Relaxed structures: CdZnH2F2

Hydrostatic pressure was applied to CdZnH2F2. The atoms and the lattice relaxed at each pressure.

CdZnH2F2 (Cmmm), at 5 GPa, relaxed in PBEsol (GPAW):
{"group": "Cmmm", "cell": {"a": 5.823, "b": 7.265, "c": 3.067}, "sites": [["Cd", "2c", 0, 0.5, 0.5], ["F", "4i", 0, 0.2655, 0], ["H", "4h", 0.1889, 0, 0.5], ["Zn", "2a", 0, 0, 0]]}

CdZnH2F2 (Cmmm), at 10 GPa, relaxed in PBEsol (GPAW):
{"group": "Cmmm", "cell": {"a": 5.696, "b": 7.234, "c": 2.999}, "sites": [["Cd", "2c", 0, 0.5, 0.5], ["F", "4i", 0, 0.265, 0], ["H", "4h", 0.1869, 0, 0.5], ["Zn", "2a", 0, 0, 0]]}

CdZnH2F2 (Cmmm), at 15 GPa, relaxed in PBEsol (GPAW):
{"group": "Cmmm", "cell": {"a": 5.591, "b": 7.204, "c": 2.946}, "sites": [["Cd", "2c", 0, 0.5, 0.5], ["F", "4i", 0, 0.2644, 0], ["H", "4h", 0.1853, 0, 0.5], ["Zn", "2a", 0, 0, 0]]}
